Relaxed structures: SrMg2Ag9

One point defect at a time was put into SrMg2Ag9: Mg vacancy; Sr vacancy. The perfect cell has 48 atoms. Its lattice was held, and the atoms relaxed.

SrMg2Ag9 (R-3m), relaxed in r2SCAN:
{"group": "R-3m", "cell": {"a": 5.602, "c": 27.008}, "sites": [["Ag", "3b", 0, 0, 0.5], ["Ag", "6c", 0, 0, 0.3337], ["Ag", "18h", 0.0052, 0.5026, 0.9135], ["Mg", "6c", 0, 0, 0.1481], ["Sr", "3a", 0, 0, 0]]}

SrMg2Ag9 (R-3m), relaxed in PBEsol:
{"group": "R-3m", "cell": {"a": 5.54, "c": 26.787}, "sites": [["Ag", "3b", 0, 0, 0.5], ["Ag", "6c", 0, 0, 0.3336], ["Ag", "18h", 0.0048, 0.5024, 0.9137], ["Mg", "6c", 0, 0, 0.1471], ["Sr", "3a", 0, 0, 0]]}

A neutral Mg vacancy in SrMg2Ag9 (R-3m), 48-atom cell, relaxed in r2SCAN:
47
Lattice="5.6019 3.2342 -9.0028 0 -6.4685 -9.0028 -5.6019 3.2342 -9.0028" pbc="T T T"
Mg 0.001 0.011 -23.006
Ag -1.379 -0.794 -20.353
Ag 1.38 -0.797 -20.353
Ag 0.003 1.592 -20.344
Sr 0.001 -3.236 -17.954
Ag -2.781 -1.63 -18.022
Ag 2.782 -1.631 -18.021
Ag 0.002 -0.014 -18.006
Ag 0.003 3.231 -18.027
Ag -2.856 -3.213 -15.689
Ag 2.86 -3.213 -15.689
Ag -4.185 -0.82 -15.674
Ag -1.448 -0.772 -15.69
Ag 1.45 -0.774 -15.688
Ag 4.188 -0.818 -15.672
Ag 0.002 1.645 -15.686
Ag -1.372 4.025 -15.688
Ag 1.375 4.025 -15.685
Mg -2.809 1.61 -14.001
Mg 2.813 1.61 -14.008
Ag -5.597 0.001 -13.503
Ag 0 0.019 -13.517
Ag -2.779 4.837 -13.517
Ag 2.784 4.839 -13.517
Mg -2.724 -1.663 -13.042
Mg 2.722 -1.665 -13.042
Mg 0.003 3.232 -12.997
Ag 1.426 0.816 -11.352
Ag 2.805 3.206 -11.352
Ag -1.38 -4.034 -11.333
Ag 1.382 -4.034 -11.336
Ag 0.001 -1.641 -11.333
Ag -4.177 0.818 -11.338
Ag -1.419 0.82 -11.349
Ag 4.184 0.819 -11.341
Ag -2.801 3.207 -11.35
Ag 0.002 -3.237 -9
Sr -2.797 -1.619 -9.029
Sr 2.802 -1.619 -9.037
Ag 0.002 0.021 -9.018
Ag -2.789 1.621 -9.002
Ag 2.791 1.622 -9.003
Ag 0.002 -1.601 -6.671
Ag -1.406 0.747 -6.686
Ag 1.411 0.746 -6.686
Mg 0.001 0.087 -4.039
Sr 0.001 -0.002 -0.031

A neutral Sr vacancy in SrMg2Ag9 (R-3m), 48-atom cell, relaxed in r2SCAN:
{"group": "R-3m", "cell": {"a": 11.204, "c": 27.008}, "sites": [["Ag", "3b", 0, 0, 0.5], ["Ag", "6c", 0, 0, 0.3334], ["Ag", "9d", 0, 0.5, 0.5], ["Ag", "18h", 0.0222, 0.5111, 0.6661], ["Ag", "18h", 0.0827, 0.1654, 0.7518], ["Ag", "18h", 0.0846, 0.1691, 0.5818], ["Ag", "36i", 0.0034, 0.2532, 0.0878], ["Mg", "6c", 0, 0, 0.147], ["Mg", "18h", 0.0012, 0.5006, 0.1476], ["Sr", "9e", 0, 0.5, 0]]}

A neutral Sr vacancy in SrMg2Ag9 (R-3m), 48-atom cell, relaxed in PBEsol:
{"group": "R-3m", "cell": {"a": 11.081, "c": 26.787}, "sites": [["Ag", "3b", 0, 0, 0.5], ["Ag", "6c", 0, 0, 0.3333], ["Ag", "9d", 0, 0.5, 0.5], ["Ag", "18h", 0.0201, 0.5101, 0.6662], ["Ag", "18h", 0.0827, 0.1654, 0.7518], ["Ag", "18h", 0.0845, 0.169, 0.5818], ["Ag", "36i", 0.0032, 0.253, 0.0875], ["Mg", "6c", 0, 0, 0.1447], ["Mg", "18h", 0.0007, 0.5004, 0.1466], ["Sr", "9e", 0, 0.5, 0]]}
